Ba2SrMn5 (Ama2)

The starting structure is that of Ba3Al5 (P63/mmc), with Al replaced by Mn, and the Ba on one of its sites replaced by Sr.

Method
VASP relaxed the atoms and the lattice in PBE, with PBE PAW potentials (Mn_pv, Sr_sv, Ba_sv_GW), a 520 eV cutoff, Gaussian smearing of 0.1 eV and 5×5×2 k-points along the computed cell's own vectors. The spins are collinear and spin–orbit coupling is left out, so no moment has an orbital part. An atom's moment is the part within a sphere round it, so the atoms' moments needn't add up to the cell's. In a test, such moments on V to Ni lay typically 0.2 to 0.4 μB from measured ordered moments. In a test, a search of spin orders like the one below ended with antiparallel spins for three in four known antiferromagnets, and with parallel ones for seven in eight ferromagnets.

Computing times, on virtual CPUs of a shared Intel Xeon server
Method | k-points | Work | Runs | Total CPU time
PBE (VASP) | 5×5×2 | 1 cell of 16 atoms, relaxed | 22 | 33 h
A total includes any relaxation, mostly from another method's geometry, and further runs for band edges, spin states, other properties or references, whose cells and meshes can differ.

The PBE formation energy is against the pure elements, each relaxed by the same method, and has no fitted corrections. In a test on known compounds, such values lay typically 0.05 eV per atom from measured enthalpies, and over 0.18 in one case of ten.

Structure
The crystal is orthorhombic (Ama2). Its 16-atom cell in extended XYZ format, in Å:
16
Lattice="6.0426 0 0 -3.0213 5.2913 0 0 0 13.1111" pbc="T T T"
Mn 3.102 3.719 9.833
Mn -1.938 4.731 3.278
Mn 1.769 4.537 3.278
Mn 1.083 0.56 9.833
Mn 4.79 0.754 9.833
Mn 0.08 1.572 3.278
Mn -0.059 3.617 2.003
Mn 2.962 1.674 8.558
Mn 2.962 1.674 11.108
Mn -0.059 3.617 4.553
Sr 0.084 0 6.556
Sr 0.084 0 0
Ba 0.062 3.503 11.598
Ba 3.084 1.788 5.042
Ba 3.084 1.788 1.513
Ba 0.062 3.503 8.069

Spin moments in μB, in the same order of atoms:
PBE: 3.10 2.49 −3.10 −2.49 3.11 −3.10 3.05 −3.05 −3.05 3.05 0.00 0.00 0.03 −0.03 −0.03 0.03

Results
Property | Method and value
Net spin moment of the 16-atom cell | PBE gives 0.00 μB
Formation energy | PBE gives 0.519 eV/atom
Volume | PBE gives 26.20 Å³ per atom

In PBE the state given has antiparallel spins that cancel, and no gap or one of under 0.1 eV. Its spins started with sizes of 4 μB on Mn. The crystal was first relaxed from a start with parallel spins, and two other patterns of signs were then tried at that geometry. The lower lay 35 meV per atom of Mn below the first state, so it was relaxed in its turn and is the one given. The first had parallel spins, with a net moment of 35.69 μB for this cell. An order that wasn't tried may lie lower. The relaxation kept the symmetry of the atoms and their starting spins. Any distortions of under 0.02 Å were then averaged out. The crystal started in the space group P63/mmc and ended in Ama2. That change may belong to this one state at 0 K, and need not be seen in a sample.

As the formation energy is positive, the crystal is unstable against its elements in this method.